Relaxed structures: Ti3VWC5

Shear strain was applied to Ti3VWC5 between [0001] and [1-100]. The strain is the decrease of the right angle between them, in hundredths of a radian. Only the atoms relaxed in the strained cells.

Ti3VWC5 (R3m), +1.5% shear strain between [0001] and [1-100], relaxed in PBE (Quantum ESPRESSO):
{"group": "Cm", "cell": {"a": 5.271, "b": 3.043, "c": 12.546, "beta": 97.19}, "sites": [["C", "2a", 0.0007, 0, 0.0027], ["C", "2a", 0.0997, 0.5, 0.8002], ["C", "2a", 0.199, 0, 0.5981], ["C", "2a", 0.2989, 0.5, 0.3936], ["C", "2a", 0.4016, 0, 0.2049], ["Ti", "2a", 0.2009, 0.5, 0.1029], ["Ti", "2a", 0.3007, 0, 0.9023], ["Ti", "2a", 0.3999, 0.5, 0.7012], ["V", "2a", 0.0986, 0, 0.2981], ["W", "2a", 0.0001, 0.5, 0.4961]]}

Ti3VWC5 (R3m), +3% shear strain between [0001] and [1-100], relaxed in PBE (Quantum ESPRESSO):
{"group": "Cm", "cell": {"a": 5.272, "b": 3.043, "c": 12.52, "beta": 96.35}, "sites": [["C", "2a", 0.0005, 0, 0.0026], ["C", "2a", 0.0993, 0.5, 0.8002], ["C", "2a", 0.1989, 0, 0.5982], ["C", "2a", 0.3, 0.5, 0.3936], ["C", "2a", 0.4013, 0, 0.2048], ["Ti", "2a", 0.2009, 0.5, 0.1029], ["Ti", "2a", 0.3006, 0, 0.9023], ["Ti", "2a", 0.3993, 0.5, 0.7012], ["V", "2a", 0.097, 0, 0.2979], ["W", "2a", 0.002, 0.5, 0.4963]]}

Ti3VWC5 (R3m), +4.5% shear strain between [0001] and [1-100], relaxed in PBE (Quantum ESPRESSO):
{"group": "Cm", "cell": {"a": 5.272, "b": 3.043, "c": 12.496, "beta": 95.5}, "sites": [["C", "2a", 0.0003, 0, 0.0025], ["C", "2a", 0.099, 0.5, 0.8003], ["C", "2a", 0.199, 0, 0.5983], ["C", "2a", 0.3011, 0.5, 0.3937], ["C", "2a", 0.4009, 0, 0.2047], ["Ti", "2a", 0.201, 0.5, 0.1029], ["Ti", "2a", 0.3006, 0, 0.9023], ["Ti", "2a", 0.3987, 0.5, 0.7012], ["V", "2a", 0.0948, 0, 0.2975], ["W", "2a", 0.0045, 0.5, 0.4966]]}
